SnBeSeTe (P63mc)

This crystal was modelled from SnZnSeTe (P63mc; itself made from GaTe by substitution) by replacing Zn by Cd, then replacing Cd by Be.

Structure relaxed by r2SCAN+rVV10 in our DFT code. Also run on that structure: the hybrid HSE06 (VASP) and r2SCAN+rVV10+SOC (our DFT code). Relaxed separately: rVV10 (our DFT code).

Computing times, on virtual CPUs of a shared AMD EPYC server
Method | k-points | One run
r2SCAN+rVV10 (our DFT code) | 7×7×2 | 62 s on 1 CPU
r2SCAN+rVV10 (VASP) | 7×7×2 | not given
rVV10 (our DFT code) | 7×7×2 | 33 s on 1 CPU
r2SCAN+rVV10+SOC (our DFT code) | 7×7×2 | 1.7 min on 8 CPUs
HSE06 (VASP) | 4×4×1 | not given
M06-SX (VASP) | 4×4×1 | not given
One run is the wall time to compute the 8-atom cell from scratch, at fixed geometry with those k-points, plus any analysis of its bands, orbitals and charges, which differs between methods. Semilocal runs correct the energies, forces and stresses of HSE06 (VASP) for a coarse k-mesh, and a single run's time leaves them out.

The HSE06 k-mesh is coarse, which can put its gap about 0.1 eV off.

Property | Method and value
Band gap (eV) | r2SCAN+rVV10 gives 0.42, HSE06 gives 0.74, rVV10 gives 0.34, r2SCAN+rVV10+SOC gives 0.31
Formation energy (eV/atom) | r2SCAN+rVV10 gives −0.372, rVV10 gives −0.282
Volume per atom (Å³) | r2SCAN+rVV10 gives 26.74, rVV10 gives 27.64
Bulk modulus (GPa) | rVV10 gives 29
Harmonic-mean electron mass (m_e) | r2SCAN+rVV10 gives 0.427, HSE06 gives 0.418, rVV10 gives 0.442
Harmonic-mean hole mass (m_e) | r2SCAN+rVV10 gives 0.36, HSE06 gives 0.35, rVV10 gives 0.31
Shear modulus (GPa) | rVV10 gives 14

In r2SCAN+rVV10 the gap is indirect; the valence edge is mainly Se p and Te p; the conduction edge is mainly Sn p and Te p.

At 0 K, r2SCAN+rVV10 finds no imaginary vibration at the zone centre.

data_SnBeSeTe
_symmetry_space_group_name_H-M 'P63mc'
_symmetry_Int_Tables_number 186
_cell_length_a 3.856
_cell_length_b 3.856
_cell_length_c 16.61
_cell_angle_alpha 90
_cell_angle_beta 90
_cell_angle_gamma 120
loop_
_atom_site_label
_atom_site_fract_x
_atom_site_fract_y
_atom_site_fract_z
Be1 0.3333 0.6667 0.3515
Se1 0.6667 0.3333 0.3762
Sn1 0.3333 0.6667 0.189
Te1 0.6667 0.3333 0.0832